Relaxed structures: NbGa3

Superlattices of NbGa3 and TaGa3 were built with (110) interfaces. Each has n planes of Nb and then n of Ta, and n was varied. Each stands free: its atoms and lattice relaxed, so the two kinds of layer share one in-plane lattice. The two pure crystals are given unstrained, in the same structure.

TaGa3 (I4/mmm), relaxed in PBE (VASP):
{"group": "I4/mmm", "cell": {"a": 3.83, "c": 8.752}, "sites": [["Ga", "2b", 0, 0, 0.5], ["Ga", "4d", 0, 0.5, 0.25], ["Ta", "2a", 0, 0, 0]]}
